Relaxed structures: AgCu5Sn2

In AgCu5Sn2, every Sn atom was replaced by Al, Sb or Pb. Each began in the structure of AgCu5Sn2, and the atoms and the lattice relaxed within its symmetry.

AgCu5Sn2 (Amm2), relaxed in PBE (VASP):
{"group": "Amm2", "cell": {"a": 4.375, "b": 5.76, "c": 9.851}, "sites": [["Ag", "2a", 0, 0, 0.8415], ["Cu", "2b", 0.5, 0, 0.1521], ["Cu", "4d", 0, 0.2301, 0.0821], ["Cu", "4e", 0.5, 0.2423, 0.925], ["Sn", "2a", 0, 0, 0.334], ["Sn", "2b", 0.5, 0, 0.6581]]}

AgCu5Pb2 (Amm2), held on the lattice of AgCu5Sn2, relaxed in PBE (VASP):
{"group": "Amm2", "cell": {"a": 4.375, "b": 5.76, "c": 9.851}, "sites": [["Ag", "2a", 0, 0, 0.8427], ["Cu", "2b", 0.5, 0, 0.1494], ["Cu", "4d", 0, 0.2208, 0.0804], ["Cu", "4e", 0.5, 0.227, 0.927], ["Pb", "2a", 0, 0, 0.3366], ["Pb", "2b", 0.5, 0, 0.6565]]}
